Relaxed structures: SnGeSe2

A uniaxial stress strained a sheet of SnGeSe2 along a shortest lattice vector. Positive strain is tensile. The atoms and the rest of the lattice relaxed, so that the only stress is the imposed one.

A sheet of SnGeSe2, -1% uniaxial strain along a shortest lattice vector, relaxed in PBE (GPAW):
4
Lattice="4.0671 0 0 0 4.4718 0 0 0 15.9656" pbc="T T F"
Sn 0 0.705 6.69
Se 2.034 3.212 6.811
Ge 2.034 2.835 9.334
Se 0 1.097 9.382

A sheet of SnGeSe2, +1% uniaxial strain along a shortest lattice vector, relaxed in PBE (GPAW):
4
Lattice="4.1493 0 0 0 4.388 0 0 0 15.9656" pbc="T T F"
Sn 0 0.712 6.702
Se 2.075 3.139 6.801
Ge 2.075 2.789 9.322
Se 0 1.063 9.393

A sheet of SnGeSe2, +2% uniaxial strain along a shortest lattice vector, relaxed in PBE (GPAW):
4
Lattice="4.1904 0 0 0 4.3515 0 0 0 15.9656" pbc="T T F"
Sn 0 0.714 6.707
Se 2.095 3.108 6.797
Ge 2.095 2.768 9.317
Se 0 1.049 9.396

A sheet of SnGeSe2, +2% uniaxial strain along a shortest lattice vector, other dimensions held, relaxed in PBE (GPAW):
4
Lattice="4.1904 0 0 0 4.4265 0 0 0 15.9656" pbc="T T F"
Sn 0 0.698 6.704
Se 2.095 3.178 6.807
Ge 2.095 2.803 9.321
Se 0 1.091 9.385
